Relaxed structures: Hf3ZrO8

One point defect at a time was put into Hf3ZrO8: Zr vacancy; Zr-on-Hf antisite (site 1 of 2); Hf vacancy (site 2 of 2). The perfect cell has 48 atoms. Its lattice was held, and the atoms relaxed.

A neutral Zr-on-Hf antisite (site 1 of 2) in Hf3ZrO8 (P-4m2), 48-atom cell, relaxed in PBEsol (Quantum ESPRESSO):
{"group": "Imm2", "cell": {"a": 7.139, "b": 7.139, "c": 20.611}, "sites": [["Hf", "2a", 0, 0, 0.1252], ["Hf", "2a", 0, 0, 0.3745], ["Hf", "2a", 0, 0, 0.6252], ["Hf", "2a", 0, 0, 0.875], ["Hf", "2b", 0, 0.5, 0.1253], ["Hf", "2b", 0, 0.5, 0.6252], ["Hf", "2b", 0, 0.5, 0.8748], ["Hf", "8e", 0.2498, 0.2501, 0.75], ["O", "4c", 0.2484, 0, 0.949], ["O", "4c", 0.2494, 0, 0.8239], ["O", "4c", 0.2496, 0.5, 0.1993], ["O", "4c", 0.2496, 0.5, 0.6993], ["O", "4c", 0.2497, 0.5, 0.8241], ["O", "4c", 0.2498, 0.5, 0.9488], ["O", "4c", 0.2498, 0, 0.5747], ["O", "4c", 0.2498, 0, 0.0747], ["O", "4d", 0, 0.2483, 0.3004], ["O", "4d", 0, 0.2493, 0.4255], ["O", "4d", 0, 0.2498, 0.6759], ["O", "4d", 0, 0.2498, 0.1758], ["O", "4d", 0, 0.2502, 0.8007], ["O", "4d", 0, 0.2502, 0.9253], ["O", "4d", 0, 0.2505, 0.5512], ["O", "4d", 0, 0.2505, 0.0512], ["Zr", "2b", 0, 0.5, 0.3748], ["Zr", "8e", 0.2498, 0.2502, 0.0001]]}
